Relaxed structures: GeSi5

In GeSi5, every Ge atom was replaced by C or Sn. Each began in the structure of GeSi5, and the atoms and the lattice relaxed within its symmetry.

GeSi5 (P3m1), relaxed in PBE (VASP):
{"group": "P3m1", "cell": {"a": 3.896, "c": 9.542}, "sites": [["Ge", "1a", 0, 0, 0.4999], ["Si", "1a", 0, 0, 0.754], ["Si", "1b", "1/3", "2/3", 0.0835], ["Si", "1b", "1/3", "2/3", 0.8351], ["Si", "1c", "2/3", "1/3", 0.165], ["Si", "1c", "2/3", "1/3", 0.4126]]}

SnSi5 (P3m1), held on the lattice of GeSi5, relaxed in PBE (VASP):
{"group": "P3m1", "cell": {"a": 3.897, "c": 9.54}, "sites": [["Si", "1a", 0, 0, 0.7688], ["Si", "1b", "1/3", "2/3", 0.0835], ["Si", "1b", "1/3", "2/3", 0.8413], ["Si", "1c", "2/3", "1/3", 0.1565], ["Si", "1c", "2/3", "1/3", 0.3965], ["Sn", "1a", 0, 0, 0.5034]]}
